Relaxed structures: SnSi2O6

A uniaxial stress strained SnSi2O6 along [010]. Positive strain is tensile. Indices refer to the conventional cell of the ordered crystal (C222). The atoms and the rest of the lattice relaxed, so that the only stress is the imposed one.

SnSi2O6 (C222), +1% uniaxial strain along [010], relaxed in PBEsol (Quantum ESPRESSO):
{"group": "C222", "cell": {"a": 5.212, "b": 9.63, "c": 5.837}, "sites": [["O", "4h", 0, 0.2319, 0.5], ["O", "8l", 0.23, 0.389, 0.1831], ["Si", "4k", 0.25, 0.25, 0.3392], ["Sn", "2b", 0, 0.5, 0]]}

SnSi2O6 (C222), +2% uniaxial strain along [010], relaxed in PBEsol (Quantum ESPRESSO):
{"group": "C222", "cell": {"a": 5.208, "b": 9.725, "c": 5.802}, "sites": [["O", "4h", 0, 0.2317, 0.5], ["O", "8l", 0.2293, 0.388, 0.1817], ["Si", "4k", 0.25, 0.25, 0.3381], ["Sn", "2b", 0, 0.5, 0]]}

SnSi2O6 (C222), +3% uniaxial strain along [010], relaxed in PBEsol (Quantum ESPRESSO):
{"group": "C222", "cell": {"a": 5.203, "b": 9.821, "c": 5.768}, "sites": [["O", "4h", 0, 0.2315, 0.5], ["O", "8l", 0.2285, 0.387, 0.1803], ["Si", "4k", 0.25, 0.25, 0.337], ["Sn", "2b", 0, 0.5, 0]]}

SnSi2O6 (C222), +3% uniaxial strain along [010], other dimensions held, relaxed in PBEsol (Quantum ESPRESSO):
{"group": "C222", "cell": {"a": 5.217, "b": 9.821, "c": 5.869}, "sites": [["O", "4h", 0, 0.2292, 0.5], ["O", "8l", 0.2224, 0.3864, 0.1835], ["Si", "4k", 0.25, 0.25, 0.3393], ["Sn", "2b", 0, 0.5, 0]]}
